Relaxed structures: W2Mo2S3Te5

In W2Mo2S3Te5, every W atom was replaced by Sn, Hf or Re. Each began in the structure of W2Mo2S3Te5, and the atoms and the lattice relaxed within its symmetry.

W2Mo2S3Te5 (Pm), relaxed in PBE+D3(BJ) (VASP):
{"group": "Pm", "cell": {"a": 5.781, "b": 3.362, "c": 13.589, "beta": 92.1}, "sites": [["Mo", "1a", 0.3065, 0, 0.2488], ["Mo", "1b", 0.8077, 0.5, 0.2487], ["S", "1a", 0.6307, 0, 0.1425], ["S", "1b", 0.149, 0.5, 0.3559], ["S", "1b", 0.8667, 0.5, 0.8652], ["Te", "1a", 0.3469, 0, 0.6197], ["Te", "1a", 0.3759, 0, 0.8957], ["Te", "1a", 0.6527, 0, 0.3892], ["Te", "1b", 0.1274, 0.5, 0.1069], ["Te", "1b", 0.8493, 0.5, 0.6135], ["W", "1a", 0.7015, 0, 0.7558], ["W", "1b", 0.1857, 0.5, 0.758]]}

Sn2Mo2S3Te5 (Pm), unstable to distortion according to a learned potential, relaxed in PBE+D3(BJ) (VASP):
{"group": "Pm", "cell": {"a": 5.573, "b": 3.38, "c": 15.942, "beta": 98.48}, "sites": [["Mo", "1a", 0.0237, 0, 0.7483], ["Mo", "1b", 0.5269, 0.5, 0.748], ["S", "1a", 0.3988, 0, 0.8376], ["S", "1b", 0.1844, 0.5, 0.1458], ["S", "1b", 0.8237, 0.5, 0.6566], ["Sn", "1a", 0.8899, 0, 0.1841], ["Sn", "1b", 0.5457, 0.5, 0.2913], ["Te", "1a", 0.3087, 0, 0.6235], ["Te", "1a", 0.5548, 0, 0.0323], ["Te", "1a", 0.7012, 0, 0.4579], ["Te", "1b", 0.1275, 0.5, 0.4001], ["Te", "1b", 0.9148, 0.5, 0.8746]]}

Hf2Mo2S3Te5 (Pm), relaxed in PBE+D3(BJ) (VASP):
{"group": "Pm", "cell": {"a": 6.001, "b": 3.425, "c": 13.843, "beta": 93.17}, "sites": [["Hf", "1a", 0.7051, 0, 0.7619], ["Hf", "1b", 0.1958, 0.5, 0.7603], ["Mo", "1a", 0.2989, 0, 0.2473], ["Mo", "1b", 0.8001, 0.5, 0.2471], ["S", "1a", 0.6177, 0, 0.1459], ["S", "1b", 0.1437, 0.5, 0.3501], ["S", "1b", 0.8819, 0.5, 0.8692], ["Te", "1a", 0.3507, 0, 0.6092], ["Te", "1a", 0.3893, 0, 0.9074], ["Te", "1a", 0.6497, 0, 0.3834], ["Te", "1b", 0.114, 0.5, 0.1101], ["Te", "1b", 0.8532, 0.5, 0.6081]]}

Re2Mo2S3Te5 (Pm), unstable to distortion according to a learned potential, relaxed in PBE+D3(BJ) (VASP):
{"group": "Pm", "cell": {"a": 5.92, "b": 3.285, "c": 13.528, "beta": 90.91}, "sites": [["Mo", "1a", 0.3035, 0, 0.7553], ["Mo", "1b", 0.8038, 0.5, 0.7556], ["Re", "1a", 0.7508, 0, 0.2376], ["Re", "1b", 0.1343, 0.5, 0.2386], ["S", "1a", 0.6371, 0, 0.8627], ["S", "1b", 0.1294, 0.5, 0.6483], ["S", "1b", 0.8454, 0.5, 0.1177], ["Te", "1a", 0.3714, 0, 0.1186], ["Te", "1a", 0.3836, 0, 0.3576], ["Te", "1a", 0.6275, 0, 0.614], ["Te", "1b", 0.1387, 0.5, 0.8972], ["Te", "1b", 0.8746, 0.5, 0.397]]}
